Computed properties of TiNb2Al8 (C2/m)

This crystal was modelled from Nb3Al8 (C2/m; itself made from Mo3Al8 by substitution) by replacing 33.3% of the Nb by Ti in an ordered pattern.

The geometry is from PBE (our DFT code, 420 eV cutoff) under symmetry constraints. Single-point runs followed with r2SCAN+rVV10 (VASP). Values from the machine-learned potential PET-OMat-S follow a separate relaxation.

Computing times, on virtual CPUs of a shared Intel Xeon (Granite Rapids) server
Method | k-points | One run
PBE (our DFT code) | 9×9×3 | 82 s on 1 CPU
r2SCAN+rVV10 (VASP) | 9×9×3 | not given
PET-OMat-S | n/a | under 1 s on 1 CPU
One run is the wall time to compute the 11-atom cell from scratch, at fixed geometry with those k-points, plus any analysis of its bands, orbitals and charges, which differs between methods.

The density of states is a broadened average over interpolated bands, and can be 20% or more from the value at the Fermi level itself.

The crystal is monoclinic (C2/m). Its primitive cell in extended XYZ format, in Å:
11
Lattice="4.7559 -1.9232 -0.0824 4.7559 1.9232 -0.0824 -2.1408 0 9.7793" pbc="T T T"
Al 0.616 0 8.858
Al 6.755 0 0.756
Al 4.002 0 1.669
Al 3.369 0 7.945
Al 1.235 0 2.639
Al 6.136 0 6.975
Al 2.251 0 5.288
Al 5.12 0 4.327
Ti 0 0 0
Nb -0.59 0 6.26
Nb 7.961 0 3.354

Method | Formation energy (eV/atom) | Volume per atom (Å³) | Bulk modulus (GPa) | Density of states within 0.4 eV of E_F (states/eV per atom)
PBE | −0.341 | 16.20 | n/a | 0.46
PET-OMat-S | −0.350 | 16.19 | 118 | n/a
r2SCAN+rVV10 | n/a | n/a | n/a | 0.42

It has no band gap in PBE, and the states at the Fermi level are mainly Nb d and Ti d.

At 0 K, PET-OMat-S finds no imaginary vibration in a supercell of 44 atoms. Its PBE energy of mixing from Nb3Al8 and Ti3Al8 in the C2/m structure is +4 meV/atom.